Relaxed structures: CdTe

A uniaxial stress strained CdTe along [110]. Positive strain is tensile. The atoms and the rest of the lattice relaxed, so that the only stress is the imposed one.

CdTe (F-43m), -2.4% uniaxial strain along [110], relaxed in r2SCAN (VASP):
{"group": "Imm2", "cell": {"a": 4.526, "b": 4.638, "c": 6.662}, "sites": [["Cd", "2a", 0, 0, 0.0024], ["Te", "2b", 0, 0.5, 0.2476]]}

CdTe (F-43m), -2.4% uniaxial strain along [110], relaxed in PBE (GPAW):
{"group": "Imm2", "cell": {"a": 4.552, "b": 4.665, "c": 6.694}, "sites": [["Cd", "2a", 0, 0, 0.0023], ["Te", "2b", 0, 0.5, 0.2477]]}

CdTe (F-43m), -1.2% uniaxial strain along [110], relaxed in r2SCAN (VASP):
{"group": "Imm2", "cell": {"a": 4.582, "b": 4.637, "c": 6.611}, "sites": [["Cd", "2a", 0, 0, 0.0012], ["Te", "2b", 0, 0.5, 0.2488]]}

CdTe (F-43m), -1.2% uniaxial strain along [110], relaxed in PBE (GPAW):
{"group": "Imm2", "cell": {"a": 4.608, "b": 4.664, "c": 6.645}, "sites": [["Cd", "2a", 0, 0, 0.0011], ["Te", "2b", 0, 0.5, 0.2488]]}

CdTe (F-43m), +1.2% uniaxial strain along [110], relaxed in r2SCAN (VASP):
{"group": "Imm2", "cell": {"a": 4.638, "b": 4.693, "c": 6.504}, "sites": [["Cd", "2a", 0, 0, 0.0012], ["Te", "2b", 0, 0.5, 0.2488]]}

CdTe (F-43m), +1.2% uniaxial strain along [110], relaxed in PBE (GPAW):
{"group": "Imm2", "cell": {"a": 4.663, "b": 4.72, "c": 6.544}, "sites": [["Cd", "2a", 0, 0, 0.9989], ["Te", "2b", 0, 0.5, 0.7511]]}

CdTe (F-43m), +2.4% uniaxial strain along [110], relaxed in r2SCAN (VASP):
{"group": "Imm2", "cell": {"a": 4.639, "b": 4.749, "c": 6.448}, "sites": [["Cd", "2a", 0, 0, 0.0023], ["Te", "2b", 0, 0.5, 0.2477]]}

CdTe (F-43m), +2.4% uniaxial strain along [110], relaxed in PBE (GPAW):
{"group": "Imm2", "cell": {"a": 4.664, "b": 4.775, "c": 6.492}, "sites": [["Cd", "2a", 0, 0, 0.0022], ["Te", "2b", 0, 0.5, 0.2478]]}

CdTe (F-43m), +2.4% uniaxial strain along [110], other dimensions held, relaxed in r2SCAN (VASP):
{"group": "Imm2", "cell": {"a": 4.637, "b": 4.749, "c": 6.558}, "sites": [["Cd", "2a", 0, 0, 0.9978], ["Te", "2b", 0, 0.5, 0.7522]]}

CdTe (F-43m), +2.4% uniaxial strain along [110], other dimensions held, relaxed in PBE (GPAW):
{"group": "Imm2", "cell": {"a": 4.664, "b": 4.775, "c": 6.595}, "sites": [["Cd", "2a", 0, 0, 0.0021], ["Te", "2b", 0, 0.5, 0.2479]]}
